Relaxed structures: Rb2Na2ThO4

In Rb2Na2ThO4, one Na atom in 6 was replaced by Ca, Ba or Pb. All runs used one cell of 27 atoms, in which the atoms and the lattice relaxed.

Rb2Na2ThO4 (C2/m), relaxed in r2SCAN+rVV10:
{"group": "C2/m", "cell": {"a": 12.959, "b": 3.752, "c": 9.209, "beta": 129.49}, "sites": [["Na", "4i", 0.1518, 0.5, 0.3818], ["O", "4i", 0.0618, 0.5, 0.9076], ["O", "4i", 0.2037, 0, 0.2943], ["Rb", "4i", 0.1658, 0, 0.7705], ["Th", "2a", 0, 0, 0]]}

Ca substituting for Na in Rb2Na2ThO4 (C2/m), 1 in 6, relaxed in r2SCAN:
27
Lattice="-6.6716 -5.6166 -0.1529 -6.6716 5.6166 -0.1529 -0.8882 -5.6166 -7.2975" pbc="T T T"
Th -7.555 -7.499 -7.406
Th -7.555 -3.735 -7.406
Th -0.904 -5.617 -7.289
O -8.913 -9.342 -6.807
O -8.885 -5.617 -6.818
O -8.913 -1.891 -6.807
Rb -11.195 -3.727 -5.958
Rb -4.54 -5.617 -5.782
Rb -4.523 -1.889 -5.805
O -6.652 -7.473 -5.335
O -6.652 -3.76 -5.335
O -6.7 0 -5.253
Na -7.896 -1.934 -4.679
Na -7.856 -5.617 -4.615
Na -1.224 -3.682 -4.526
Na -13.068 -1.867 -3.102
Ca -6.352 0 -2.996
Na -6.396 -3.75 -2.95
O -7.492 -1.785 -2.32
O -7.492 1.785 -2.32
O -7.569 -5.617 -2.23
Rb -9.672 -3.725 -1.817
Rb -9.75 0 -1.779
Rb -3 -1.892 -1.664
O -5.345 0 -0.889
O -5.343 -3.751 -0.774
O -5.343 3.751 -0.774

Ca substituting for Na in Rb2Na2ThO4 (C2/m), 1 in 6, relaxed in PBEsol:
27
Lattice="-6.6114 -5.5895 -0.1466 -6.6114 5.5895 -0.1466 -0.8737 -5.5895 -7.2814" pbc="T T T"
Th -7.479 -7.462 -7.389
Th -7.479 -3.717 -7.389
Th -0.89 -5.59 -7.267
O -8.83 -9.297 -6.807
O -8.798 -5.59 -6.808
O -8.83 -1.882 -6.807
Rb -11.102 -3.708 -5.927
Rb -4.502 -5.59 -5.774
Rb -4.49 -1.881 -5.78
O -6.575 -7.436 -5.329
O -6.575 -3.743 -5.329
O -6.623 0 -5.235
Na -7.841 -1.928 -4.666
Na -7.789 -5.59 -4.604
Na -1.23 -3.661 -4.519
Na -12.923 -1.855 -3.081
Ca -6.299 0 -2.979
Na -6.312 -3.734 -2.934
O -7.426 -1.772 -2.301
O -7.426 1.772 -2.301
O -7.511 -5.59 -2.21
Rb -9.571 -3.708 -1.808
Rb -9.656 0 -1.753
Rb -2.96 -1.882 -1.661
O -5.302 0 -0.885
O -5.292 -3.735 -0.745
O -5.292 3.735 -0.745

Ca substituting for Na in Rb2Na2ThO4 (C2/m), 1 in 6, relaxed in r2SCAN+rVV10:
27
Lattice="-6.6126 -5.595 -0.165 -6.6126 5.595 -0.165 -0.8944 -5.595 -7.2668" pbc="T T T"
Th -7.502 -7.47 -7.387
Th -7.502 -3.72 -7.387
Th -0.911 -5.595 -7.26
O -8.861 -9.307 -6.789
O -8.834 -5.595 -6.798
O -8.861 -1.883 -6.789
Rb -11.098 -3.714 -5.953
Rb -4.5 -5.595 -5.761
Rb -4.485 -1.881 -5.788
O -6.602 -7.446 -5.318
O -6.602 -3.744 -5.318
O -6.648 0 -5.245
Na -7.851 -1.926 -4.664
Na -7.808 -5.595 -4.601
Na -1.238 -3.669 -4.499
Na -12.945 -1.86 -3.122
Na -6.332 -3.735 -2.957
Ca -6.284 0 -3.002
O -7.43 -1.778 -2.326
O -7.43 1.778 -2.326
O -7.51 -5.595 -2.241
Rb -9.599 -3.706 -1.828
Rb -9.673 0 -1.798
Rb -2.986 -1.889 -1.663
O -5.283 0 -0.896
O -5.283 -3.735 -0.789
O -5.283 3.735 -0.789

Ba substituting for Na in Rb2Na2ThO4 (C2/m), 1 in 6, relaxed in r2SCAN:
27
Lattice="-6.6766 -5.6106 -0.215 -6.6766 5.6106 -0.215 -0.9578 -5.6106 -7.5021" pbc="T T T"
Th -7.64 -7.49 -7.615
Th -7.64 -3.731 -7.615
O -9.016 -9.33 -7.094
O -9.016 -1.891 -7.094
O -8.984 -5.611 -7.035
Rb -11.292 -3.694 -6.32
Rb -4.615 -1.916 -6.105
Rb -4.622 -5.611 -5.937
O -6.833 0 -5.651
O -6.769 -7.517 -5.516
O -6.769 -3.705 -5.516
Na -8.02 -1.882 -4.914
Na -7.899 -5.611 -4.801
Na -1.343 -3.728 -4.699
Na -13.123 -1.875 -3.291
Ba -6.018 0 -3.238
Na -6.447 -3.735 -3.076
O -7.613 -5.611 -2.379
O -7.472 -1.78 -2.363
O -7.472 1.78 -2.363
Rb -9.648 -3.678 -1.912
Rb -9.7 0 -1.892
Rb -2.972 -1.933 -1.697
O -5.365 -3.724 -0.852
O -5.365 3.724 -0.852
O -5.307 0 -0.73
Th -6.715 -5.611 -0.275

Ba substituting for Na in Rb2Na2ThO4 (C2/m), 1 in 6, relaxed in PBEsol:
27
Lattice="-6.6132 -5.5842 -0.2091 -6.6132 5.5842 -0.2091 -0.9427 -5.5842 -7.4841" pbc="T T T"
Th -7.562 -7.453 -7.597
Th -7.562 -3.715 -7.597
O -8.928 -9.287 -7.09
O -8.928 -1.882 -7.09
O -8.896 -5.584 -7.03
Rb -11.191 -3.68 -6.287
Rb -4.577 -1.905 -6.078
Rb -4.586 -5.584 -5.93
O -6.757 0 -5.625
O -6.687 -7.476 -5.509
O -6.687 -3.693 -5.509
Na -7.953 -1.878 -4.902
Na -7.839 -5.584 -4.788
Na -1.339 -3.706 -4.693
Na -12.975 -1.864 -3.268
Ba -5.963 0 -3.217
Na -6.362 -3.72 -3.059
O -7.549 -5.584 -2.355
O -7.398 -1.762 -2.346
O -7.398 1.762 -2.346
Rb -9.545 -3.662 -1.902
Rb -9.6 0 -1.875
Rb -2.932 -1.922 -1.693
O -5.311 -3.709 -0.824
O -5.311 3.709 -0.824
O -5.267 0 -0.728
Th -6.651 -5.584 -0.261

Ba substituting for Na in Rb2Na2ThO4 (C2/m), 1 in 6, relaxed in r2SCAN+rVV10:
27
Lattice="-6.6133 -5.5877 -0.2292 -6.6133 5.5877 -0.2292 -0.9662 -5.5877 -7.4552" pbc="T T T"
Th -7.585 -7.46 -7.583
Th -7.585 -3.716 -7.583
O -8.963 -9.293 -7.064
O -8.963 -1.882 -7.064
O -8.931 -5.588 -6.998
Rb -11.194 -3.68 -6.304
Rb -4.58 -1.908 -6.075
Rb -4.578 -5.588 -5.903
O -6.786 0 -5.627
O -6.716 -7.489 -5.488
O -6.716 -3.686 -5.488
Na -7.971 -1.871 -4.879
Na -7.847 -5.588 -4.779
Na -1.357 -3.717 -4.65
Na -12.99 -1.867 -3.313
Ba -5.932 0 -3.244
Na -6.376 -3.72 -3.084
O -7.556 -5.588 -2.392
O -7.401 -1.768 -2.374
O -7.401 1.768 -2.374
Rb -9.572 -3.657 -1.927
Rb -9.62 0 -1.905
Rb -2.959 -1.931 -1.698
O -5.303 -3.709 -0.87
O -5.303 3.709 -0.87
O -5.242 0 -0.736
Th -6.657 -5.588 -0.293

Pb substituting for Na in Rb2Na2ThO4 (C2/m), 1 in 6, spin-polarized, relaxed in r2SCAN:
27
Lattice="-6.6429 -5.5657 -0.2256 -6.6429 5.5657 -0.2256 -0.965 -5.5657 -7.4067" pbc="T T T"
Th -7.599 -7.424 -7.532
Th -7.599 -3.708 -7.532
O -9.003 -9.234 -7.079
O -9.003 -1.898 -7.079
O -8.949 -5.566 -6.936
Rb -11.267 -3.695 -6.135
Rb -4.568 -5.566 -5.893
Rb -4.624 -1.87 -5.91
O -6.785 -7.46 -5.455
O -6.785 -3.671 -5.455
O -6.877 0 -5.496
Na -8.027 -1.831 -4.812
Na -7.851 -5.566 -4.732
Na -1.384 -3.735 -4.586
Na -12.969 -1.872 -3.311
Pb -6.04 0 -3.174
Na -6.326 -3.693 -3.086
O -7.336 -1.642 -2.485
O -7.336 1.642 -2.485
O -7.573 -5.566 -2.371
Rb -9.666 -3.671 -1.979
Rb -9.668 0 -1.862
Rb -3.023 -1.895 -1.754
O -5.328 -3.694 -0.826
O -5.328 3.694 -0.826
O -5.26 0 -0.722
Th -0.05 0 -0.048

Pb substituting for Na in Rb2Na2ThO4 (C2/m), 1 in 6, spin-polarized, relaxed in PBEsol:
27
Lattice="-6.5809 -5.5452 -0.2198 -6.5809 5.5452 -0.2198 -0.9502 -5.5452 -7.386" pbc="T T T"
Th -7.522 -7.396 -7.517
Th -7.522 -3.694 -7.517
O -8.911 -9.202 -7.06
O -8.911 -1.888 -7.06
O -8.859 -5.545 -6.942
Rb -11.166 -3.689 -6.111
Rb -4.535 -5.545 -5.858
Rb -4.585 -1.856 -5.892
O -6.695 -7.424 -5.451
O -6.695 -3.666 -5.451
O -6.8 0 -5.479
Na -7.952 -1.837 -4.8
Na -7.796 -5.545 -4.721
Na -1.371 -3.708 -4.58
Na -12.834 -1.864 -3.287
Na -6.253 -3.681 -3.068
Pb -5.985 0 -3.148
O -7.288 -1.648 -2.456
O -7.288 1.648 -2.456
O -7.506 -5.545 -2.35
Rb -9.569 -3.669 -1.95
Rb -9.572 0 -1.867
Rb -2.988 -1.876 -1.731
O -5.274 -3.684 -0.807
O -5.274 3.684 -0.807
O -5.205 0 -0.712
Th -0.047 0 -0.043

Pb substituting for Na in Rb2Na2ThO4 (C2/m), 1 in 6, spin-polarized, relaxed in r2SCAN+rVV10:
27
Lattice="-6.5816 -5.5437 -0.2369 -6.5816 5.5437 -0.2369 -0.9699 -5.5437 -7.3685" pbc="T T T"
Th -7.541 -7.393 -7.508
Th -7.541 -3.694 -7.508
O -8.946 -9.199 -7.052
O -8.946 -1.888 -7.052
O -8.893 -5.544 -6.91
Rb -11.163 -3.678 -6.124
Rb -4.533 -5.544 -5.863
Rb -4.582 -1.865 -5.887
O -6.826 0 -5.465
O -6.732 -7.431 -5.432
O -6.732 -3.656 -5.432
Na -7.982 -1.827 -4.79
Na -7.807 -5.544 -4.714
Na -1.4 -3.716 -4.553
Na -12.839 -1.863 -3.326
Pb -5.975 0 -3.187
Na -6.258 -3.68 -3.089
O -7.272 -1.637 -2.489
O -7.272 1.637 -2.489
O -7.508 -5.544 -2.376
Rb -9.585 -3.653 -1.995
Rb -9.588 0 -1.867
Rb -3.003 -1.891 -1.758
O -5.265 -3.681 -0.837
O -5.265 3.681 -0.837
O -5.196 0 -0.727
Th -0.051 0 -0.047
